Relaxed structures: Rb2SnBr6

One point defect at a time was put into Rb2SnBr6: Sn vacancy; Br interstitial. The perfect cell has 36 atoms. Its lattice was held, and the atoms relaxed.

A neutral Sn vacancy in Rb2SnBr6 (Fm-3m), 36-atom cell, spin-polarized, relaxed in PBE (VASP) (doubtful: the cell's symmetry or starting geometry may have kept it from a lower structure):
{"group": "Pm-3m", "cell": {"a": 10.999}, "sites": [["Br", "6e", 0, 0, 0.2358], ["Br", "6f", 0.2396, 0.5, 0.5], ["Br", "12h", 0, 0.2577, 0.5], ["Rb", "8g", 0.2424, 0.2424, 0.2424], ["Sn", "3c", 0, 0.5, 0.5]]}

A neutral Br interstitial in Rb2SnBr6 (Fm-3m), 36-atom cell, spin-polarized, relaxed in PBE (VASP) (doubtful: the cell's symmetry or starting geometry may have kept it from a lower structure):
{"group": "Pm-3m", "cell": {"a": 10.999}, "sites": [["Br", "1b", 0.5, 0.5, 0.5], ["Br", "6e", 0, 0, 0.2409], ["Br", "6f", 0.2346, 0.5, 0.5], ["Br", "12h", 0, 0.2564, 0.5], ["Rb", "8g", 0.2455, 0.2455, 0.2455], ["Sn", "1a", 0, 0, 0], ["Sn", "3c", 0, 0.5, 0.5]]}
